Orthorhombic NiAgIn2 from first principles

The starting structure is a calculated one from the Alexandria database (agm004410169).

Method
We optimised the atoms and lattice with plane-wave r2SCAN in our DFT code, keeping the symmetry. We then ran the hybrid HSE06 (our DFT code) on the result. For comparison we relaxed it with PBEsol (our DFT code) and the machine-learned potential PET-OMat-S.

Computing times, on virtual CPUs of a shared AMD EPYC server
Method | k-points | One run
r2SCAN (our DFT code) | 12×12×12 | 2.1 min on 1 CPU
r2SCAN (VASP) | 12×12×12 | not given
PBEsol (our DFT code) | 12×12×12 | 66 s on 1 CPU
mBEEF (VASP) | 12×12×12 | not given
r2SCAN (our DFT code, second run) | 12×12×12 | 96 s on 2 CPUs
HISS (our DFT code) | 11×11×11 | 56 s on 12 CPUs
HSE06 (our DFT code) | 11×11×11 | 54 s on 12 CPUs
PET-OMat-S | n/a | under 1 s on 1 CPU
PBEsol+DMFT (w2dynamics) | 12×12×12 | not given
One run is the wall time to compute the 4-atom cell from scratch, at fixed geometry with those k-points, plus any analysis of its bands, orbitals and charges, which differs between methods. DMFT's k-points and times are for primitive cells, which can have fewer atoms, and one run covers its bands and all the iterations of its loop.

The properties listed below are for a state with no moment on Ni. The Fermi velocity is from interpolated bands, which at times puts it 10 to 20% too low. HSE06 tends to make a metal's bands too wide and its moments too large, so a GGA is often nearer to measurement. The density of states is a broadened average over interpolated bands, and can be 20% or more from the value at the Fermi level itself.

Structure
The crystal is orthorhombic (Imm2). Its primitive cell in extended XYZ format, in Å:
4
Lattice="-2.9225 0 0 0 4.3143 0 1.4613 -2.1572 -5.9756" pbc="T T T"
Ni -1.461 2.157 -5.969
Ag -1.461 0 -2.329
In -1.461 2.157 -0.25
In 0 2.157 -3.733

Stability
At 0 K, PBEsol finds no imaginary vibration at the zone centre.

Properties
Property | r2SCAN | HSE06 | PBEsol | PET-OMat-S
Formation energy (eV/atom) | −0.059 | n/a | −0.061 | −0.036
Volume per atom (Å³) | 18.84 | n/a | 18.26 | 19.30
Bulk modulus (GPa) | n/a | n/a | 89 | 70
Density of states at E_F (states/eV per atom) | 0.43 | 0.37 | 0.42 | n/a
Shear modulus (GPa) | n/a | n/a | 36 | 29
Debye temperature from elasticity (K) | n/a | n/a | 255 | 231
Highest phonon at Γ (cm⁻¹) | n/a | n/a | 237 | 215
Mean Fermi velocity (10⁵ m/s) | 7.5 | 8.9 | 7.6 | n/a

It has no band gap in r2SCAN, and the states at the Fermi level are mainly In p and Ni d. It has none in HISS or HSE06 either. Dynamical mean-field theory (PBEsol+DMFT in w2dynamics; U = 8.5 eV and J = 0.93 eV on Ni d) describes the paramagnet at 600 K. Such results depend on U and J. The paramagnet is a Fermi liquid. It has a mass enhancement of 1.1 and no large unscreened d moment.